Relaxed structures: Ta7TiC8

Biaxial strain was applied to Ta7TiC8 in the (001) plane. Positive strain is tensile. Indices refer to the conventional cell of the ordered crystal (Pmmm). On the cubic axes of the simpler crystal in which Ti and Ta aren't told apart, (001) is of the type {110}. The atoms and the rest of the lattice relaxed, so that the only stress is the imposed one.

Ta7TiC8 (Pmmm), -0.8% biaxial strain in the (001) plane, relaxed in PBE (GPAW):
{"group": "Pmmm", "cell": {"a": 3.129, "b": 4.435, "c": 12.664}, "sites": [["C", "1b", 0.5, 0, 0], ["C", "1d", 0.5, 0, 0.5], ["C", "2r", 0, 0.5, 0.1258], ["C", "2r", 0, 0.5, 0.3775], ["C", "2s", 0.5, 0, 0.251], ["Ta", "1f", 0.5, 0.5, 0], ["Ta", "2q", 0, 0, 0.1252], ["Ta", "2q", 0, 0, 0.3774], ["Ta", "2t", 0.5, 0.5, 0.2516], ["Ti", "1h", 0.5, 0.5, 0.5]]}

Ta7TiC8 (Pmmm), +0.8% biaxial strain in the (001) plane, relaxed in PBE (GPAW):
{"group": "Pmmm", "cell": {"a": 3.18, "b": 4.507, "c": 12.553}, "sites": [["C", "1b", 0.5, 0, 0], ["C", "1d", 0.5, 0, 0.5], ["C", "2r", 0, 0.5, 0.1258], ["C", "2r", 0, 0.5, 0.3772], ["C", "2s", 0.5, 0, 0.2509], ["Ta", "1f", 0.5, 0.5, 0], ["Ta", "2q", 0, 0, 0.1252], ["Ta", "2q", 0, 0, 0.3773], ["Ta", "2t", 0.5, 0.5, 0.2518], ["Ti", "1h", 0.5, 0.5, 0.5]]}

Ta7TiC8 (Pmmm), +1.6% biaxial strain in the (001) plane, relaxed in PBE (GPAW):
{"group": "Pmmm", "cell": {"a": 3.205, "b": 4.543, "c": 12.498}, "sites": [["C", "1b", 0.5, 0, 0], ["C", "1d", 0.5, 0, 0.5], ["C", "2r", 0, 0.5, 0.1258], ["C", "2r", 0, 0.5, 0.377], ["C", "2s", 0.5, 0, 0.2509], ["Ta", "1f", 0.5, 0.5, 0], ["Ta", "2q", 0, 0, 0.1252], ["Ta", "2q", 0, 0, 0.3772], ["Ta", "2t", 0.5, 0.5, 0.2518], ["Ti", "1h", 0.5, 0.5, 0.5]]}

Ta7TiC8 (Pmmm), +1.6% biaxial strain in the (001) plane, other dimensions held, relaxed in PBE (GPAW):
{"group": "Pmmm", "cell": {"a": 3.205, "b": 4.543, "c": 12.608}, "sites": [["C", "1b", 0.5, 0, 0], ["C", "1d", 0.5, 0, 0.5], ["C", "2r", 0, 0.5, 0.1257], ["C", "2r", 0, 0.5, 0.3768], ["C", "2s", 0.5, 0, 0.2509], ["Ta", "1f", 0.5, 0.5, 0], ["Ta", "2q", 0, 0, 0.1252], ["Ta", "2q", 0, 0, 0.3772], ["Ta", "2t", 0.5, 0.5, 0.2517], ["Ti", "1h", 0.5, 0.5, 0.5]]}
